Relaxed structures: Mo2Rh3Co3

One point defect at a time was put into Mo2Rh3Co3: Mo vacancy (site 2 of 2); Co-on-Mo antisite (site 2 of 2). The perfect cell has 24 atoms. Its lattice was held, and the atoms relaxed.

Mo2Rh3Co3 (P-6m2), spin-polarized, relaxed in r2SCAN+rVV10:
{"group": "P-6m2", "cell": {"a": 5.301, "c": 4.232}, "sites": [["Co", "3j", 0.5007, 0.0014, 0], ["Mo", "1a", 0, 0, 0], ["Mo", "1f", "2/3", "1/3", 0.5], ["Rh", "3k", 0.1692, 0.3383, 0.5]]}

A neutral Mo vacancy (site 2 of 2) in Mo2Rh3Co3 (P-6m2), 24-atom cell, spin-polarized, relaxed in r2SCAN:
{"group": "R32", "cell": {"a": 9.208, "c": 12.737}, "sites": [["Co", "9e", 0, 0.8342, 0.5], ["Co", "18f", 0.001, 0.8408, 0.1637], ["Mo", "6c", 0, 0, 0.3344], ["Mo", "9e", 0, 0.3347, 0.5], ["Rh", "9d", 0, 0.5031, 0], ["Rh", "18f", 0.0009, 0.5036, 0.6664]]}

A neutral Mo vacancy (site 2 of 2) in Mo2Rh3Co3 (P-6m2), 24-atom cell, spin-polarized, relaxed in PBEsol:
{"group": "R32", "cell": {"a": 9.163, "c": 12.473}, "sites": [["Co", "9e", 0, 0.8358, 0.5], ["Co", "18f", 0.0021, 0.8406, 0.1659], ["Mo", "6c", 0, 0, 0.3344], ["Mo", "9e", 0, 0.3334, 0.5], ["Rh", "9d", 0, 0.5046, 0], ["Rh", "18f", 0.0024, 0.5046, 0.6657]]}

A neutral Mo vacancy (site 2 of 2) in Mo2Rh3Co3 (P-6m2), 24-atom cell, spin-polarized, relaxed in r2SCAN+rVV10:
{"group": "R32", "cell": {"a": 9.181, "c": 12.695}, "sites": [["Co", "9e", 0, 0.8338, 0.5], ["Co", "18f", 0.0009, 0.8409, 0.1636], ["Mo", "6c", 0, 0, 0.3348], ["Mo", "9e", 0, 0.3344, 0.5], ["Rh", "9d", 0, 0.5033, 0], ["Rh", "18f", 0.0013, 0.5038, 0.6664]]}

A neutral Co-on-Mo antisite (site 2 of 2) in Mo2Rh3Co3 (P-6m2), 24-atom cell, spin-polarized, relaxed in r2SCAN:
{"group": "R32", "cell": {"a": 9.208, "c": 12.737}, "sites": [["Co", "3a", 0, 0, 0], ["Co", "9e", 0, 0.8336, 0.5], ["Co", "18f", 0.0004, 0.836, 0.1645], ["Mo", "6c", 0, 0, 0.3327], ["Mo", "9e", 0, 0.3325, 0.5], ["Rh", "9d", 0, 0.5033, 0], ["Rh", "18f", 0, 0.5025, 0.666]]}

A neutral Co-on-Mo antisite (site 2 of 2) in Mo2Rh3Co3 (P-6m2), 24-atom cell, spin-polarized, relaxed in PBEsol:
{"group": "R32", "cell": {"a": 9.163, "c": 12.473}, "sites": [["Co", "3a", 0, 0, 0], ["Co", "9e", 0, 0.8354, 0.5], ["Co", "18f", 0.0004, 0.8372, 0.1655], ["Mo", "6c", 0, 0, 0.3329], ["Mo", "9e", 0, 0.3326, 0.5], ["Rh", "9d", 0, 0.5042, 0], ["Rh", "18f", 0.001, 0.5039, 0.6662]]}

A neutral Co-on-Mo antisite (site 2 of 2) in Mo2Rh3Co3 (P-6m2), 24-atom cell, spin-polarized, relaxed in r2SCAN+rVV10:
{"group": "R32", "cell": {"a": 9.181, "c": 12.695}, "sites": [["Co", "3a", 0, 0, 0], ["Co", "9e", 0, 0.8335, 0.5], ["Co", "18f", 0.0004, 0.836, 0.1645], ["Mo", "6c", 0, 0, 0.3327], ["Mo", "9e", 0, 0.3325, 0.5], ["Rh", "9d", 0, 0.5034, 0], ["Rh", "18f", 0.0002, 0.5026, 0.666]]}
